Computed properties of Hg2Zn3S3Te2 (Cm)

Hg2Zn3S3Te2 was built from Mg2Zn3Se3Te2 (Cm; itself made from ZnSe by substitution) by replacing Mg by Hg, then replacing Se by S.

How was it computed?
HSE06: hybrid DFT (VASP), gave the structure
r2SCAN: meta-GGA DFT (VASP), relaxed for itself
PET-OMat-S: machine-learned potential, relaxed for itself

Computing times, on virtual CPUs of a shared Intel Xeon server
Method | k-points | One run
HSE06 (VASP) | 3×3×3 | 5.6 min on 12 CPUs
r2SCAN (VASP) | 6×6×6 | 4.1 min on 8 CPUs
PET-OMat-S | n/a | under 1 s on 1 CPU
One run is the wall time to compute the 10-atom cell from scratch, at fixed geometry with those k-points, plus any analysis of its bands, orbitals and charges, which differs between methods. Semilocal runs correct the energies, forces and stresses of HSE06 (VASP) for a coarse k-mesh, and a single run's time leaves them out.

Spin-orbit coupling is left out of the properties listed below, though the crystal holds Hg and Te. The formation energy's elemental references include the S8 molecule. The HSE06 k-mesh is coarse, which can put its gap about 0.1 eV off.

Where are the atoms?
The crystal is monoclinic, Cm (No. 8), with a = 13.834 Å, b = 4.162 Å, c = 10.248 Å, β = 119.9°. Its sites are Hg 2a (0.8045, 0, 0.1862), 2a (0.1846, 0, 0.7872); Zn 2a (0.9809, 0, 0.9766), 2a (0.6267, 0, 0.4237), 2a (0.3995, 0, 0.6227); S 2a (0.2096, 0, 0.5493), 2a (0.9858, 0, 0.7493), 2a (0.7964, 0, 0.9314); Te 2a (0.5887, 0, 0.1419), 2a (0.4232, 0, 0.3818).

What does the calculation predict?
Property | HSE06 | r2SCAN | PET-OMat-S
Band gap (eV) | 0.86 | 0.36 | n/a
Formation energy (eV/atom) | −0.531 | −0.515 | −0.415
Volume per atom (Å³) | 25.58 | 25.33 | 26.23
Bulk modulus (GPa) | n/a | n/a | 49

In HSE06 the gap is nearly direct; the conduction edge is mainly Hg s, S s and Zn s. vdW-DF2 typically makes a semiconductor's gap 1.0 eV too narrow. VdW-DF2 in the program VASP disagrees on the band gap, giving 0.00 eV. PBEsol in the program VASP disagrees on the band gap, giving 0.00 eV.

What is known of its stability?
At 0 K, PET-OMat-S finds no imaginary vibration in a supercell of 80 atoms.